Relaxed structures: LaTe3

Sheets with different numbers of (010) layers were taken from layered LaTe3, stacked as in the bulk. Each sheet stands free in vacuum, and its atoms and in-plane lattice relaxed.

LaTe3 (Cmcm), relaxed in PBE+D3(BJ) (VASP):
{"group": "Cmcm", "cell": {"a": 4.382, "b": 26.011, "c": 4.371}, "sites": [["La", "4c", 0, 0.1683, 0.75], ["Te", "4c", 0, 0.0687, 0.25], ["Te", "4c", 0, 0.2962, 0.75], ["Te", "4c", 0, 0.4311, 0.25]]}

A sheet of LaTe3 (Cmcm), 1 layer, relaxed in PBE+D3(BJ) (VASP):
8
Lattice="4.3901 0 0 0 4.3901 0 0 0 22.4328" pbc="T T F"
Te 3.293 0 6.499
Te 1.098 2.195 6.499
La 1.098 0 9.096
Te 3.293 2.195 10.014
Te 1.098 0 12.419
La 3.293 2.195 13.337
Te 3.293 0 15.933
Te 1.098 2.195 15.934

A sheet of LaTe3 (Cmcm), 2 layers, relaxed in PBE+D3(BJ) (VASP):
16
Lattice="4.3849 0 0 0 4.3843 0 0 0 35.4379" pbc="T T F"
Te 3.289 0 6.49
Te 1.096 2.192 6.49
La 1.096 0 9.089
Te 3.289 2.192 10.009
Te 1.096 0 12.409
La 3.289 2.192 13.337
Te 3.289 0 15.921
Te 1.096 2.192 15.925
Te 1.096 0 19.517
Te 3.289 2.192 19.513
La 1.096 2.192 22.101
Te 3.289 0 23.029
Te 1.096 2.192 25.429
La 3.289 0 26.349
Te 1.096 0 28.948
Te 3.289 2.192 28.948
